Relaxed structures: WVS4

One point defect at a time was put into WVS4: S vacancy (next to 3 W); V interstitial; Li interstitial. The perfect cell has 24 atoms. Its lattice was held, and the atoms relaxed.

WVS4 (P-6m2), spin-polarized, relaxed in r2SCAN+D3(BJ) (VASP):
{"group": "P-6m2", "cell": {"a": 3.169, "c": 12.188}, "sites": [["S", "2g", 0, 0, 0.1212], ["S", "2i", "2/3", "1/3", 0.372], ["V", "1e", "2/3", "1/3", 0], ["W", "1b", 0, 0, 0.5]]}

A neutral S vacancy (next to 3 W) in WVS4 (P-6m2), 24-atom cell, spin-polarized, relaxed in r2SCAN+D3(BJ) (VASP):
{"group": "P3m1", "cell": {"a": 6.338, "c": 12.188}, "sites": [["S", "1a", 0, 0, 0.6287], ["S", "1b", "1/3", "2/3", 0.1221], ["S", "1b", "1/3", "2/3", 0.8796], ["S", "3d", 0.0017, 0.5008, 0.3721], ["S", "3d", 0.3328, 0.1664, 0.1219], ["S", "3d", 0.3336, 0.1668, 0.8794], ["S", "3d", 0.5028, 0.0057, 0.6263], ["V", "1a", 0, 0, 0.0004], ["V", "3d", 0.0001, 0.5, 0.0007], ["W", "1b", "1/3", "2/3", 0.4993], ["W", "3d", 0.3248, 0.1624, 0.4996]]}

A neutral S vacancy (next to 3 W) in WVS4 (P-6m2), 24-atom cell, spin-polarized, relaxed in rev-vdW-DF2 (VASP):
{"group": "P3m1", "cell": {"a": 6.332, "c": 12.11}, "sites": [["S", "1a", 0, 0, 0.6316], ["S", "1b", "1/3", "2/3", 0.1226], ["S", "1b", "1/3", "2/3", 0.8779], ["S", "3d", 0.0017, 0.5008, 0.3703], ["S", "3d", 0.3333, 0.1666, 0.1225], ["S", "3d", 0.3333, 0.1667, 0.8778], ["S", "3d", 0.503, 0.006, 0.6288], ["V", "1a", 0, 0, 0.9999], ["V", "3d", 0.0001, 0.5, 0.9999], ["W", "1b", "1/3", "2/3", 0.4999], ["W", "3d", 0.3246, 0.1623, 0.5]]}

A neutral V interstitial in WVS4 (P-6m2), 24-atom cell, spin-polarized, relaxed in r2SCAN+D3(BJ) (VASP) (doubtful):
{"group": "P3m1", "cell": {"a": 6.338, "c": 12.188}, "sites": [["S", "1b", "1/3", "2/3", 0.1297], ["S", "1b", "1/3", "2/3", 0.8825], ["S", "1c", "2/3", "1/3", 0.3721], ["S", "1c", "2/3", "1/3", 0.6319], ["S", "3d", 0.1668, 0.3335, 0.3739], ["S", "3d", 0.1679, 0.3357, 0.6304], ["S", "3d", 0.335, 0.1675, 0.8884], ["S", "3d", 0.3363, 0.1681, 0.1261], ["V", "1a", 0, 0, 0.0084], ["V", "1a", 0, 0, 0.7678], ["V", "3d", 0.0125, 0.5063, 0.0068], ["W", "1a", 0, 0, 0.501], ["W", "3d", 0.5022, 0.0045, 0.5024]]}

A neutral V interstitial in WVS4 (P-6m2), 24-atom cell, spin-polarized, relaxed in rev-vdW-DF2 (VASP) (doubtful: the cells may differ in a second way, such as a distortion that only some of them made, so their differences needn't come from the stated change):
{"group": "P3m1", "cell": {"a": 6.332, "c": 12.11}, "sites": [["S", "1b", "1/3", "2/3", 0.129], ["S", "1b", "1/3", "2/3", 0.8811], ["S", "1c", "2/3", "1/3", 0.3709], ["S", "1c", "2/3", "1/3", 0.6353], ["S", "3d", 0.1666, 0.3333, 0.3726], ["S", "3d", 0.168, 0.3361, 0.6343], ["S", "3d", 0.3338, 0.1669, 0.8853], ["S", "3d", 0.3348, 0.1674, 0.1273], ["V", "1a", 0, 0, 0.0073], ["V", "1a", 0, 0, 0.7673], ["V", "3d", 0.0083, 0.5042, 0.0052], ["W", "1a", 0, 0, 0.5023], ["W", "3d", 0.5019, 0.0039, 0.5035]]}

A neutral Li interstitial in WVS4 (P-6m2), 24-atom cell, spin-polarized, relaxed in r2SCAN+D3(BJ) (VASP) (doubtful: the cells may differ in a second way, such as a distortion that only some of them made, so their differences needn't come from the stated change):
{"group": "P3m1", "cell": {"a": 6.338, "c": 12.188}, "sites": [["Li", "1a", 0, 0, 0.7684], ["S", "1b", "1/3", "2/3", 0.1347], ["S", "1b", "1/3", "2/3", 0.8921], ["S", "1c", "2/3", "1/3", 0.3725], ["S", "1c", "2/3", "1/3", 0.63], ["S", "3d", 0.1667, 0.3334, 0.3731], ["S", "3d", 0.1679, 0.3359, 0.6286], ["S", "3d", 0.3337, 0.1669, 0.134], ["S", "3d", 0.3358, 0.1679, 0.8937], ["V", "1a", 0, 0, 0.0152], ["V", "3d", 0.0032, 0.5016, 0.0142], ["W", "1a", 0, 0, 0.5006], ["W", "3d", 0.501, 0.0019, 0.5011]]}

A neutral Li interstitial in WVS4 (P-6m2), 24-atom cell, spin-polarized, relaxed in rev-vdW-DF2 (VASP) (doubtful: the cells may differ in a second way, such as a distortion that only some of them made, so their differences needn't come from the stated change):
{"group": "P3m1", "cell": {"a": 6.332, "c": 12.11}, "sites": [["Li", "1a", 0, 0, 0.7701], ["S", "1b", "1/3", "2/3", 0.1386], ["S", "1b", "1/3", "2/3", 0.8914], ["S", "1c", "2/3", "1/3", 0.3681], ["S", "1c", "2/3", "1/3", 0.6304], ["S", "3d", 0.1666, 0.3333, 0.3688], ["S", "3d", 0.1681, 0.3363, 0.6287], ["S", "3d", 0.3342, 0.1671, 0.1362], ["S", "3d", 0.3368, 0.1684, 0.8952], ["V", "1a", 0, 0, 0.0176], ["V", "3d", 0.0071, 0.5036, 0.0164], ["W", "1a", 0, 0, 0.4985], ["W", "3d", 0.501, 0.002, 0.4989]]}
